Relaxed structures: Li4BaP2

One point defect at a time was put into Li4BaP2: Li-on-P antisite; Ba vacancy; P interstitial. The perfect cell has 28 atoms. Its lattice was held, and the atoms relaxed.

Li4BaP2 (I41/amd), relaxed in PBEsol (GPAW):
{"group": "I4_1/amd", "origin": 2, "cell": {"a": 4.639, "c": 32.321}, "sites": [["Ba", "4a", 0, 0.25, 0.875], ["Li", "8e", 0, 0.25, 0.3002], ["Li", "8e", 0, 0.25, 0.771], ["P", "8e", 0, 0.25, 0.0575]]}

A neutral Li-on-P antisite in Li4BaP2 (I41/amd), 28-atom cell, spin-polarized, relaxed in PBEsol (GPAW):
28
Lattice="0 6.5601 0 6.5601 0 -0.002 -0.005 -3.28 -16.1603" pbc="T T T"
Li 5.735 -2.46 -15.394
Li 2.455 0.82 -15.332
Li 5.736 0.82 -14.69
Li 2.456 -2.46 -14.469
P 4.091 -0.814 -14.275
P 0.82 2.454 -14.274
Ba 2.456 0.82 -12.091
Ba 5.736 4.1 -12.116
P 0.814 -0.823 -9.965
P 4.1 2.463 -9.966
Li 5.737 0.82 -9.696
Li 2.457 4.1 -9.723
Li 2.457 0.82 -8.796
Li 5.737 4.1 -8.8
Li 0.783 -0.785 -7.467
Li 4.133 2.425 -7.468
Li 3.977 -0.941 -6.512
Li 0.939 2.581 -6.511
P 2.458 0.82 -6.288
P 5.738 4.1 -6.282
Ba 0.624 -0.624 -4.192
Ba 4.294 2.264 -4.193
Li 2.459 4.1 -2.065
P 5.74 0.82 -1.802
Li 0.175 2.869 -1.371
Li 4.744 5.331 -1.372
Li 4.034 2.172 -0.582
Li 0.886 6.028 -0.581

A neutral Ba vacancy in Li4BaP2 (I41/amd), 28-atom cell, spin-polarized, relaxed in PBEsol (GPAW):
{"group": "C222", "cell": {"a": 6.56, "b": 32.321, "c": 6.56}, "sites": [["Ba", "2a", 0, 0, 0], ["Ba", "4k", 0.25, 0.25, 0.7472], ["Li", "4g", 0, 0.1057, 0], ["Li", "4g", 0, 0.4306, 0], ["Li", "4h", 0, 0.0694, 0.5], ["Li", "4h", 0, 0.4049, 0.5], ["Li", "8l", 0.2452, 0.3534, 0.7436], ["Li", "8l", 0.2482, 0.3289, 0.2484], ["P", "4g", 0, 0.1832, 0], ["P", "4h", 0, 0.3185, 0.5], ["P", "8l", 0.2378, 0.0707, 0.7622]]}

A neutral P interstitial in Li4BaP2 (I41/amd), 28-atom cell, relaxed in PBEsol (GPAW):
29
Lattice="0 6.5601 0 6.5601 0 -0.002 -0.005 -3.28 -16.1603" pbc="T T T"
Li 5.751 -2.391 -15.367
Li 2.487 0.9 -15.353
Li 2.488 -2.375 -14.469
Li 5.761 0.897 -14.487
P 0.839 2.54 -14.194
P 4.132 -0.735 -14.105
Ba 2.408 0.924 -12.015
Ba 5.785 4.106 -12.017
Li 5.471 0.614 -10.469
P 0.782 -0.619 -9.751
P 4.236 2.485 -9.752
Li 2.286 3.99 -9.292
Li 2.506 0.956 -8.664
Li 5.808 4.213 -8.667
Li 6.362 1.509 -8.224
Li 1.062 -0.951 -7.266
Li 3.903 2.768 -7.266
P 1.346 3.05 -6.921
Li 4.175 -0.68 -6.548
P 2.219 1.059 -6.134
P 5.915 3.924 -6.138
Ba 4.062 2.516 -3.912
Ba 0.826 5.75 -3.912
P 5.735 0.872 -1.763
P 2.466 4.148 -1.723
Li 0.827 2.502 -1.474
Li 4.096 5.797 -1.48
Li 4.12 2.528 -0.554
Li 0.829 5.8 -0.578
